Relaxed structures: MgAl2O4

In MgAl2O4, one Al atom in 16 was replaced by Zn or Ge. All runs used one cell of 56 atoms, in which the atoms and the lattice relaxed.

Zn substituting for Al in MgAl2O4 (Fd-3m), 1 in 16, spin-polarized, relaxed in r2SCAN:
{"group": "R-3m", "cell": {"a": 11.448, "c": 14.088}, "sites": [["Al", "9d", 0, 0.5, 0.5], ["Al", "18f", 0, 0.2501, 0], ["Al", "18h", 0.0834, 0.1667, 0.669], ["Mg", "6c", 0, 0, 0.1236], ["Mg", "18h", 0.0011, 0.5006, 0.8742], ["O", "6c", 0, 0, 0.261], ["O", "18h", 0.0009, 0.5004, 0.2642], ["O", "18h", 0.0771, 0.1542, 0.4046], ["O", "18h", 0.0924, 0.1848, 0.9216], ["O", "36i", 0.0186, 0.26, 0.7465], ["Zn", "3b", 0, 0, 0.5]]}

Zn substituting for Al in MgAl2O4 (Fd-3m), 1 in 16, spin-polarized, relaxed in PBEsol:
{"group": "R-3m", "cell": {"a": 11.477, "c": 14.123}, "sites": [["Al", "9d", 0, 0.5, 0.5], ["Al", "18f", 0, 0.2501, 0], ["Al", "18h", 0.0833, 0.1666, 0.669], ["Mg", "6c", 0, 0, 0.1235], ["Mg", "18h", 0.001, 0.5005, 0.8741], ["O", "6c", 0, 0, 0.261], ["O", "18h", 0.0009, 0.5004, 0.2642], ["O", "18h", 0.0771, 0.1541, 0.4047], ["O", "18h", 0.0924, 0.1848, 0.9216], ["O", "36i", 0.0185, 0.26, 0.7465], ["Zn", "3b", 0, 0, 0.5]]}

Ge substituting for Al in MgAl2O4 (Fd-3m), 1 in 16, spin-polarized, relaxed in r2SCAN:
{"group": "R-3m", "cell": {"a": 11.462, "c": 14.135}, "sites": [["Al", "9d", 0, 0.5, 0.5], ["Al", "18f", 0, 0.25, 0], ["Al", "18h", 0.0838, 0.1676, 0.6707], ["Ge", "3b", 0, 0, 0.5], ["Mg", "6c", 0, 0, 0.1229], ["Mg", "18h", 0.002, 0.501, 0.8744], ["O", "6c", 0, 0, 0.2604], ["O", "18h", 0.0013, 0.5007, 0.2643], ["O", "18h", 0.0778, 0.1556, 0.4028], ["O", "18h", 0.0924, 0.1847, 0.9219], ["O", "36i", 0.0191, 0.2605, 0.7469]]}

Ge substituting for Al in MgAl2O4 (Fd-3m), 1 in 16, spin-polarized, relaxed in PBEsol:
{"group": "R-3m", "cell": {"a": 11.493, "c": 14.169}, "sites": [["Al", "9d", 0, 0.5, 0.5], ["Al", "18f", 0, 0.25, 0], ["Al", "18h", 0.0838, 0.1676, 0.6706], ["Ge", "3b", 0, 0, 0.5], ["Mg", "6c", 0, 0, 0.123], ["Mg", "18h", 0.0021, 0.501, 0.8744], ["O", "6c", 0, 0, 0.2605], ["O", "18h", 0.0013, 0.5007, 0.2642], ["O", "18h", 0.0778, 0.1555, 0.4031], ["O", "18h", 0.0923, 0.1847, 0.9219], ["O", "36i", 0.0191, 0.2605, 0.7469]]}
